Tetragonal VFe2Ni3 from first principles

This crystal was derived from VFe2Pt3 (P4/mmm) by replacing Pt by Ni.

How was it computed?
We optimised the atoms and lattice with plane-wave PBEsol in VASP, keeping the symmetry. We then ran r2SCAN (VASP) and v2-sregTM (VASP) on the result. For comparison we relaxed it with the machine-learned potential MACE-MPA-0.

Computing times, on virtual CPUs of a shared Intel Xeon server
Method | k-points | One run
PBEsol (VASP) | 16×16×4 | not given
r2SCAN (VASP) | 16×16×4 | not given
v2-sregTM (VASP) | 16×16×4 | not given
MACE-MPA-0 | n/a | under 1 s on 1 CPU
PBEsol+DMFT (w2dynamics) | 20×20×4 | 9.7 min on 16 CPUs
One run is the wall time to compute the 6-atom cell from scratch, at fixed geometry with those k-points, plus any analysis of its bands, orbitals and charges, which differs between methods. DMFT's k-points and times are for primitive cells, which can have fewer atoms, and one run covers its bands and all the iterations of its loop.

v2-sregTM is a simplified and regularised form of Tao and Mo's meta-GGA. The density of states is a broadened average over interpolated bands, and can be 20% or more from the value at the Fermi level itself. The spins were started parallel, and another order may lie lower.

What does the calculation predict?
Formation energy (eV/atom): PBEsol gives −0.097, MACE-MPA-0 gives −0.083
Spin moment per atom (μB): PBEsol gives 1.03, r2SCAN gives 1.16, v2-sregTM gives 1.08
Volume per atom (Å³): PBEsol gives 10.95, MACE-MPA-0 gives 11.56
Bulk modulus (GPa): MACE-MPA-0 gives 199
Density of states at E_F (states/eV per atom): PBEsol gives 0.76, r2SCAN gives 0.65, v2-sregTM gives 0.69

It has no band gap in PBEsol, and the states at the Fermi level are mainly Ni d, Fe d and V d. Dynamical mean-field theory (PBEsol+DMFT in w2dynamics; U = 6.6 eV and J = 0.82 eV on Fe d; U = 8.5 eV and J = 0.93 eV on Ni d; U = 4.9 eV and J = 0.64 eV on V d) describes the paramagnet at 600 K. Such results depend on U and J. The paramagnet is a bad metal, in which d electrons of Fe scatter too strongly to form quasiparticles, so it has no mass enhancement. It has unscreened d moments of up to 2.1 μB.

What is known of its stability?
At 0 K, MACE-MPA-0 finds no imaginary vibration at the zone centre.

Where are the atoms?
The crystal is tetragonal (P4/mmm). Its primitive cell in POSCAR format:
VFe2Ni3
1.0
-2.4729 0 0
0 -2.4729 0
0 0 10.7486
V Fe Ni
1 2 3
Direct
0 0 0
0 0 0.3362
0 0 0.6638
0.5 0.5 0.5
0.5 0.5 0.1716
0.5 0.5 0.8284